Relaxed structures: TlCdCl3

In TlCdCl3, one Tl atom in 6 was replaced by Zn or Hg. All runs used one cell of 30 atoms, in which the atoms and the lattice relaxed.

TlCdCl3 (Imma), relaxed in r2SCAN:
{"group": "Imma", "cell": {"a": 7.262, "b": 10.163, "c": 7.408}, "sites": [["Cd", "4a", 0, 0, 0], ["Cl", "4e", 0, 0.25, 0.0798], ["Cl", "8g", 0.25, 0.0446, 0.75], ["Tl", "4e", 0, 0.25, 0.5143]]}

TlCdCl3 (Imma), relaxed in PBEsol:
{"group": "Imma", "cell": {"a": 7.17, "b": 10.039, "c": 7.347}, "sites": [["Cd", "4a", 0, 0, 0], ["Cl", "4e", 0, 0.25, 0.086], ["Cl", "8g", 0.25, 0.0488, 0.75], ["Tl", "4e", 0, 0.25, 0.5172]]}

TlCdCl3 (Imma), relaxed in r2SCAN+rVV10:
{"group": "Imma", "cell": {"a": 7.183, "b": 10.07, "c": 7.382}, "sites": [["Cd", "4b", 0, 0, 0.5], ["Cl", "4e", 0, 0.25, 0.418], ["Cl", "8g", 0.25, 0.0456, 0.75], ["Tl", "4e", 0, 0.25, 0.9875]]}

Zn substituting for Tl in TlCdCl3 (Imma), 1 in 6, relaxed in r2SCAN:
{"group": "Imm2", "cell": {"a": 10.155, "b": 22.041, "c": 7.439}, "sites": [["Cd", "4c", 0.2354, 0.5, 0.751], ["Cd", "8e", 0.2489, 0.3338, 0.2441], ["Cl", "2a", 0, 0, 0.3168], ["Cl", "2b", 0, 0.5, 0.6267], ["Cl", "4d", 0, 0.1745, 0.6691], ["Cl", "4d", 0, 0.3468, 0.3312], ["Cl", "8e", 0.1753, 0.074, 0.972], ["Cl", "8e", 0.2071, 0.4101, 0.9699], ["Cl", "8e", 0.2119, 0.2401, 0.0251], ["Tl", "2b", 0, 0.5, 0.1998], ["Tl", "4d", 0, 0.1628, 0.2475], ["Tl", "4d", 0, 0.3166, 0.7602], ["Zn", "2a", 0, 0, 0.9944]]}

Zn substituting for Tl in TlCdCl3 (Imma), 1 in 6, relaxed in PBEsol:
{"group": "Imm2", "cell": {"a": 10.029, "b": 21.882, "c": 7.335}, "sites": [["Cd", "4c", 0.2341, 0, 0.2501], ["Cd", "8e", 0.2475, 0.1667, 0.7555], ["Cl", "2a", 0, 0, 0.3807], ["Cl", "2b", 0, 0.5, 0.6821], ["Cl", "4d", 0, 0.1507, 0.6625], ["Cl", "4d", 0, 0.3252, 0.3336], ["Cl", "8e", 0.1761, 0.4262, 0.0304], ["Cl", "8e", 0.2055, 0.0908, 0.0327], ["Cl", "8e", 0.2097, 0.2614, 0.9686], ["Tl", "2a", 0, 0, 0.8065], ["Tl", "4d", 0, 0.1855, 0.2371], ["Tl", "4d", 0, 0.3418, 0.7538], ["Zn", "2b", 0, 0.5, 0.0077]]}

Zn substituting for Tl in TlCdCl3 (Imma), 1 in 6, relaxed in r2SCAN+rVV10:
{"group": "Imm2", "cell": {"a": 10.072, "b": 21.914, "c": 7.355}, "sites": [["Cd", "4c", 0.2355, 0.5, 0.7493], ["Cd", "8e", 0.248, 0.3334, 0.2448], ["Cl", "2a", 0, 0, 0.3184], ["Cl", "2b", 0, 0.5, 0.6228], ["Cl", "4d", 0, 0.1747, 0.6693], ["Cl", "4d", 0, 0.3487, 0.335], ["Cl", "8e", 0.1764, 0.074, 0.9682], ["Cl", "8e", 0.2078, 0.4092, 0.9672], ["Cl", "8e", 0.2111, 0.239, 0.0304], ["Tl", "2b", 0, 0.5, 0.1969], ["Tl", "4d", 0, 0.1601, 0.2498], ["Tl", "4d", 0, 0.3165, 0.7614], ["Zn", "2a", 0, 0, 0.9896]]}

Hg substituting for Tl in TlCdCl3 (Imma), 1 in 6, spin-polarized, relaxed in r2SCAN:
{"group": "Imm2", "cell": {"a": 10.136, "b": 21.982, "c": 7.285}, "sites": [["Cd", "4c", 0.2489, 0.5, 0.744], ["Cd", "8e", 0.2487, 0.3336, 0.2521], ["Cl", "2a", 0, 0, 0.3507], ["Cl", "2b", 0, 0.5, 0.6551], ["Cl", "4d", 0, 0.1747, 0.6752], ["Cl", "4d", 0, 0.344, 0.3355], ["Cl", "8e", 0.1932, 0.0777, 0.9775], ["Cl", "8e", 0.2082, 0.2412, 0.0358], ["Cl", "8e", 0.2088, 0.4113, 0.9776], ["Hg", "2a", 0, 0, 0.7651], ["Tl", "2b", 0, 0.5, 0.2179], ["Tl", "4d", 0, 0.1541, 0.2454], ["Tl", "4d", 0, 0.3209, 0.7695]]}

Hg substituting for Tl in TlCdCl3 (Imma), 1 in 6, spin-polarized, relaxed in PBEsol:
{"group": "Imm2", "cell": {"a": 10.013, "b": 21.834, "c": 7.172}, "sites": [["Cd", "4c", 0.2477, 0.5, 0.7422], ["Cd", "8e", 0.2476, 0.3332, 0.2528], ["Cl", "2a", 0, 0, 0.3559], ["Cl", "2b", 0, 0.5, 0.6464], ["Cl", "4d", 0, 0.1763, 0.6718], ["Cl", "4d", 0, 0.3477, 0.3428], ["Cl", "8e", 0.19, 0.0768, 0.9722], ["Cl", "8e", 0.2052, 0.239, 0.0457], ["Cl", "8e", 0.2069, 0.41, 0.9725], ["Hg", "2a", 0, 0, 0.7625], ["Tl", "2b", 0, 0.5, 0.2097], ["Tl", "4d", 0, 0.1499, 0.246], ["Tl", "4d", 0, 0.3181, 0.7734]]}

Hg substituting for Tl in TlCdCl3 (Imma), 1 in 6, spin-polarized, relaxed in r2SCAN+rVV10:
{"group": "Imm2", "cell": {"a": 10.048, "b": 21.777, "c": 7.25}, "sites": [["Cd", "4c", 0.249, 0.5, 0.7435], ["Cd", "8e", 0.2486, 0.3336, 0.2522], ["Cl", "2a", 0, 0, 0.3525], ["Cl", "2b", 0, 0.5, 0.6529], ["Cl", "4d", 0, 0.1747, 0.6736], ["Cl", "4d", 0, 0.3446, 0.338], ["Cl", "8e", 0.192, 0.0777, 0.9776], ["Cl", "8e", 0.2073, 0.241, 0.0359], ["Cl", "8e", 0.2081, 0.4112, 0.9777], ["Hg", "2a", 0, 0, 0.7613], ["Tl", "2b", 0, 0.5, 0.2178], ["Tl", "4d", 0, 0.1543, 0.2466], ["Tl", "4d", 0, 0.3213, 0.7692]]}
